Trigonal KHP2O6 from first principles

KHP2O6 was derived from LiHN2O6 (R32; itself made from LiNbO3 by substitution) by replacing N by P, then replacing Li by K.

How was it computed?
Structure relaxed by PBEsol in the program Quantum ESPRESSO. Also run on that structure: the hybrid HSE06@PBE (GPAW). Relaxed separately: the machine-learned potential MACE-MPA-0.

Computing times, on virtual CPUs of a shared server
Method | k-points | One run
PBEsol (Quantum ESPRESSO) | 9×9×9 | not given
rSCAN (GPAW) | 9×9×9 | 6.3 min on 8 CPUs
HSE06@PBE (GPAW) | 5×5×5 | 6.4 min on 4 CPUs
MACE-MPA-0 | n/a | under 1 s on 1 CPU
One run is the wall time to compute the 10-atom cell from scratch, at fixed geometry with those k-points, plus any analysis of its bands, orbitals and charges, which differs between methods.

A machine-learned potential finds that this structure, once disturbed, distorts and gains at least 933 meV per atom. The formation energy's elemental references include orthorhombic P. In PBEsol, the valence edge lies off the points of symmetry and was only roughly located, which at times puts the hole mass 10% or more off.

Where are the atoms?
The crystal is trigonal (R32). Its primitive cell in POSCAR format:
KHP2O6
1.0
2.3815 1.3749 4.0685
-2.3815 1.3749 4.0685
0 -2.7499 4.0685
H K P O
1 1 2 6
Direct
0.5 0.5 0.5
0 0 0
0.2554 0.2554 0.2554
0.7446 0.7446 0.7446
0.885 0.115 0.5
0.115 0.5 0.885
0.5307 0.4693 0
0 0.5307 0.4693
0.4693 0 0.5307
0.5 0.885 0.115

P has 6 O at 1.68 to 1.83 Å; H has 3 O at 1.83 Å.

What does the calculation predict?
Band gap (eV): PBEsol gives 0.43, HSE06@PBE gives 2.00
Formation energy (eV/atom): PBEsol gives −1.125, MACE-MPA-0 gives −1.079
Volume per atom (Å³): PBEsol gives 7.99, MACE-MPA-0 gives 8.29
Harmonic-mean electron mass (m_e): PBEsol gives 0.189
Harmonic-mean hole mass (m_e): PBEsol gives 1.43

In PBEsol the gap is indirect; the valence edge is mainly O p; the conduction edge is mainly P s and O s. In VASP, PBEsol gives a band gap of 0.35 eV.

What is known of its stability?
At 0 K, MACE-MPA-0 finds it unstable, with imaginary vibration at the zone centre (down to 1230i cm⁻¹).